Relaxed structures: MoReSe3S

A uniaxial stress strained a sheet of MoReSe3S along a shortest lattice vector. Positive strain is tensile. The atoms and the rest of the lattice relaxed, so that the only stress is the imposed one.

A sheet of MoReSe3S, -1.2% uniaxial strain along a shortest lattice vector, relaxed in PBEsol (VASP):
12
Lattice="-3.1223 -5.5919 0 6.2445 0 0 0 0 16.4503" pbc="T T F"
Se -0.002 -3.723 6.416
Se 3.124 -3.723 6.416
Se 4.683 -0.95 6.574
S 1.561 -0.945 6.794
Re 0 -5.439 8.225
Re 3.122 -5.439 8.225
Mo -1.561 -2.927 8.228
Mo 1.561 -2.927 8.223
S 4.683 -0.945 9.657
Se 1.561 -0.95 9.876
Se 0.002 -3.723 10.035
Se 3.12 -3.723 10.035

A sheet of MoReSe3S, +1.2% uniaxial strain along a shortest lattice vector, relaxed in PBEsol (VASP):
12
Lattice="-3.1981 -5.5637 0 6.3962 0 0 0 0 16.4503" pbc="T T F"
Se -0.002 -3.702 6.436
Se 3.2 -3.702 6.436
Se 4.797 -0.938 6.581
S 1.599 -0.935 6.8
Re 0 -5.43 8.225
Re 3.198 -5.43 8.225
Mo -1.599 -2.911 8.227
Mo 1.599 -2.911 8.223
S 4.797 -0.935 9.65
Se 1.599 -0.938 9.87
Se 0.002 -3.702 10.014
Se 3.196 -3.702 10.014

A sheet of MoReSe3S, +2.4% uniaxial strain along a shortest lattice vector, relaxed in PBEsol (VASP):
12
Lattice="-3.236 -5.5485 0 6.4721 0 0 0 0 16.4503" pbc="T T F"
Se -0.002 -3.691 6.448
Se 3.238 -3.691 6.448
Se 4.854 -0.931 6.585
S 1.618 -0.929 6.804
Re 0 -5.426 8.225
Re 3.236 -5.426 8.225
Mo -1.618 -2.901 8.227
Mo 1.618 -2.901 8.223
S 4.854 -0.929 9.646
Se 1.618 -0.931 9.865
Se 0.002 -3.691 10.002
Se 3.234 -3.691 10.002

A sheet of MoReSe3S, +2.4% uniaxial strain along a shortest lattice vector, other dimensions held, relaxed in PBEsol (VASP):
12
Lattice="-3.236 -5.5767 0 6.4721 0 0 0 0 16.4503" pbc="T T F"
Se -0.002 -3.711 6.452
Se 3.238 -3.711 6.452
Se 4.854 -0.937 6.589
S 1.618 -0.934 6.808
Re 0 -5.452 8.225
Re 3.236 -5.452 8.225
Mo -1.618 -2.915 8.227
Mo 1.618 -2.915 8.224
S 4.854 -0.934 9.642
Se 1.618 -0.937 9.861
Se 0.002 -3.711 9.998
Se 3.234 -3.711 9.998
